Monoclinic Sc3Au2Si4 from first principles

This crystal was modelled from Sc3Cu2Si4 (C2/m) by replacing Cu by Au.

How was it computed?
The geometry is from r2SCAN (VASP, 500 eV cutoff) under symmetry constraints. Values from PBEsol (GPAW) and the machine-learned potential SevenNet-l3i5 follow a separate relaxation.

Computing times, on virtual CPUs of a shared Intel Xeon server
Method | k-points | One run
r2SCAN (VASP) | 9×9×5 | not given
PBEsol (GPAW) | 9×9×5 | 4.5 min on 8 CPUs
MVS (VASP) | 9×9×5 | not given
SevenNet-l3i5 | n/a | under 1 s on 1 CPU
One run is the wall time to compute the 9-atom cell from scratch, at fixed geometry with those k-points, plus any analysis of its bands, orbitals and charges, which differs between methods.

The density of states is a broadened average over interpolated bands, and can be 20% or more from the value at the Fermi level itself.

What does the calculation predict?
Formation energy (eV/atom): r2SCAN gives −0.695, PBEsol gives −0.739, SevenNet-l3i5 gives −0.657
Volume per atom (Å³): r2SCAN gives 17.44, PBEsol gives 17.01, SevenNet-l3i5 gives 17.73
Bulk modulus (GPa): SevenNet-l3i5 gives 95
Density of states at E_F (states/eV per atom): r2SCAN gives 0.39, PBEsol gives 0.41

It has no band gap in r2SCAN, and the states at the Fermi level are mainly Sc d.

What is known of its stability?
At 0 K, SevenNet-l3i5 finds it unstable, with imaginary vibration at the zone centre (down to 28i cm⁻¹).

Where are the atoms?
The crystal is monoclinic (C2/m). Its primitive cell in extended XYZ format, in Å:
9
Lattice="5.0662 -2.0614 -0.0371 5.0662 2.0614 -0.0371 -2.5796 0 7.5337" pbc="T T T"
Si -0.312 0 3.123
Si 7.865 0 4.337
Si 0.342 0 7.098
Si 7.21 0 0.362
Sc 0 0 0
Sc 2.854 0 2.303
Sc 4.698 0 5.156
Au 1.779 0 5.166
Au 5.774 0 2.293